Crystal record: AgSn4 (P-6m2)

AgSn4 was derived from AgAl4 (P-6m2; itself made from Al by substitution) by replacing Al by Sn.

PBEsol: plane-wave DFT (VASP), gave the structure
SevenNet-l3i5: machine-learned potential, relaxed for itself

Computing times, on virtual CPUs of a shared server
Method | k-points | One run
PBEsol (VASP) | 11×11×1 | not given
r2SCAN (GPAW) | 11×11×1 | 1.8 min on 8 CPUs
SevenNet-l3i5 | n/a | under 1 s on 1 CPU
One run is the wall time to compute the 10-atom cell from scratch, at fixed geometry with those k-points, plus any analysis of its bands, orbitals and charges, which differs between methods.

A machine-learned potential finds that this structure, once disturbed, distorts and gains at least 12 meV per atom. The density of states is a broadened average over interpolated bands, and can be 20% or more from the value at the Fermi level itself.

Method | Formation energy (eV/atom) | Volume per atom (Å³) | Density of states at E_F (states/eV per atom) | Highest phonon at Γ (cm⁻¹)
PBEsol | 0.012 | 24.34 | 0.40 | n/a
SevenNet-l3i5 | 0.067 | 25.98 | n/a | 118

It has no band gap in PBEsol, and the states at the Fermi level are mainly Sn p. With 15×15×2 k-points in place of 11×11×1, PBEsol gives a density of states at E_F of 0.47 states/eV per atom.

At 0 K, local-orbital LDA in the program CP2K finds it unstable, with imaginary vibration at the zone centre (down to 30i cm⁻¹).

The crystal is hexagonal, P-6m2 (No. 187), with a = 3.290 Å, c = 25.955 Å. Its sites are Sn 1a (0, 0, 0), 2g (0, 0, 0.1772), 2g (0, 0, 0.3928), 2i (2/3, 1/3, 0.2866), 1f (2/3, 1/3, 1/2); Ag 2i (2/3, 1/3, 0.0885).